Relaxed structures: MnFe2Co2

Biaxial strain was applied to MnFe2Co2 in the (001) plane. Positive strain is tensile. Indices refer to the conventional cell of the ordered crystal (Fmmm). The atoms and the rest of the lattice relaxed, so that the only stress is the imposed one.

MnFe2Co2 (Fmmm), -1% biaxial strain in the (001) plane, spin-polarized, relaxed in PBE (VASP):
{"group": "Fmmm", "cell": {"a": 2.764, "b": 3.962, "c": 20.215}, "sites": [["Co", "8i", 0, 0, 0.1998], ["Fe", "8i", 0, 0, 0.4], ["Mn", "4a", 0, 0, 0]]}

MnFe2Co2 (Fmmm), -2% biaxial strain in the (001) plane, spin-polarized, relaxed in PBE (VASP):
{"group": "Fmmm", "cell": {"a": 2.736, "b": 3.922, "c": 20.353}, "sites": [["Co", "8i", 0, 0, 0.1998], ["Fe", "8i", 0, 0, 0.4], ["Mn", "4a", 0, 0, 0]]}

MnFe2Co2 (Fmmm), -3% biaxial strain in the (001) plane, spin-polarized, relaxed in PBE (VASP):
{"group": "Fmmm", "cell": {"a": 2.708, "b": 3.882, "c": 20.491}, "sites": [["Co", "8i", 0, 0, 0.1998], ["Fe", "8i", 0, 0, 0.4], ["Mn", "4a", 0, 0, 0]]}

MnFe2Co2 (Fmmm), -3% biaxial strain in the (001) plane, other dimensions held, spin-polarized, relaxed in PBE (VASP):
{"group": "Fmmm", "cell": {"a": 2.708, "b": 3.882, "c": 20.073}, "sites": [["Co", "8i", 0, 0, 0.1999], ["Fe", "8i", 0, 0, 0.4], ["Mn", "4a", 0, 0, 0]]}
